Relaxed structures: Ta4Ga2C

The outermost plane of Ta on both faces of a (100) film of Ta4Ga2C was replaced by Ti, Zr or Nb. The film has 14 atoms in its cell. They relaxed, at the in-plane lattice that an earlier step gave it.

A (100) film of Ta4Ga2C, about 7 Å thick (on the ordered crystal's own axes), relaxed in PBEsol:
14
Lattice="9.8649 0 0 0 3.0593 0 0 0 19.1813" pbc="T T F"
Ta 0.756 0 6.84
Ta 8.148 1.53 7.136
Ga 3.323 0 7.289
Ga 5.914 0 7.491
C 0.194 1.53 8.129
Ta 9.311 0 9.443
Ta 1.948 1.53 9.446
Ta 4.379 0 9.738
Ta 6.881 1.53 9.735
C 5.127 1.53 11.052
Ga 0.981 0 11.69
Ga 8.256 0 11.892
Ta 3.215 1.53 12.046
Ta 5.689 0 12.342

A (100) film of Ta4Ga2C, about 7 Å thick (on the ordered crystal's own axes), with Ti for the outermost Ta, relaxed in PBEsol:
14
Lattice="9.8649 0 0 0 3.0593 0 0 0 18.5022" pbc="T T F"
Ti 0.754 0 6.533
Ta 8.165 1.53 6.844
Ga 3.303 0 6.969
Ga 5.9 0 7.134
C 0.204 1.53 7.775
Ta 9.335 0 9.102
Ta 1.933 1.53 9.11
Ta 4.402 0 9.4
Ta 6.866 1.53 9.392
C 5.137 1.53 10.728
Ga 0.967 0 11.368
Ga 8.236 0 11.534
Ta 3.233 1.53 11.658
Ti 5.687 0 11.969

A (100) film of Ta4Ga2C, about 7 Å thick (on the ordered crystal's own axes), with Zr for the outermost Ta, relaxed in PBEsol:
14
Lattice="9.8649 0 0 0 3.0593 0 0 0 18.5022" pbc="T T F"
Zr 0.783 0 6.303
Ta 8.109 1.53 6.834
Ga 3.366 0 7.008
Ga 5.892 0 7.205
C 0.189 1.53 7.73
Ta 9.327 0 9.036
Ta 1.929 1.53 9.062
Ta 6.862 1.53 9.441
Ta 4.395 0 9.466
C 5.121 1.53 10.772
Ga 0.959 0 11.297
Ga 8.298 0 11.494
Ta 3.176 1.53 11.669
Zr 5.715 0 12.199

A (100) film of Ta4Ga2C, about 7 Å thick (on the ordered crystal's own axes), with Nb for the outermost Ta, relaxed in PBEsol:
14
Lattice="9.8649 0 0 0 3.0593 0 0 0 18.5022" pbc="T T F"
Nb 0.769 0 6.477
Ta 8.136 1.53 6.811
Ga 3.327 0 6.966
Ga 5.91 0 7.169
C 0.191 1.53 7.769
Ta 9.314 0 9.086
Ta 1.948 1.53 9.085
Ta 4.381 0 9.416
Ta 6.881 1.53 9.417
C 5.123 1.53 10.734
Ga 0.978 0 11.333
Ga 8.26 0 11.536
Ta 3.204 1.53 11.691
Nb 5.701 0 12.026
